Relaxed structures: KLaHfNbO6

Hydrostatic pressure was applied to KLaHfNbO6. The atoms and the lattice relaxed at each pressure.

KLaHfNbO6 (F-43m), at 1.5 GPa, relaxed in PBEsol (Quantum ESPRESSO):
{"group": "F-43m", "cell": {"a": 8.073}, "sites": [["Hf", "4a", 0, 0, 0], ["K", "4c", 0.25, 0.25, 0.25], ["La", "4d", 0.25, 0.25, 0.75], ["Nb", "4b", 0, 0, 0.5], ["O", "24f", 0, 0, 0.2534]]}

KLaHfNbO6 (F-43m), at 3 GPa, relaxed in PBEsol (Quantum ESPRESSO):
{"group": "F-43m", "cell": {"a": 8.053}, "sites": [["Hf", "4a", 0, 0, 0], ["K", "4c", 0.25, 0.25, 0.25], ["La", "4d", 0.25, 0.25, 0.75], ["Nb", "4b", 0, 0, 0.5], ["O", "24f", 0, 0, 0.2534]]}

KLaHfNbO6 (F-43m), at 4.5 GPa, relaxed in PBEsol (Quantum ESPRESSO):
{"group": "F-43m", "cell": {"a": 8.033}, "sites": [["Hf", "4a", 0, 0, 0], ["K", "4c", 0.25, 0.25, 0.25], ["La", "4d", 0.25, 0.25, 0.75], ["Nb", "4b", 0, 0, 0.5], ["O", "24f", 0, 0, 0.2534]]}
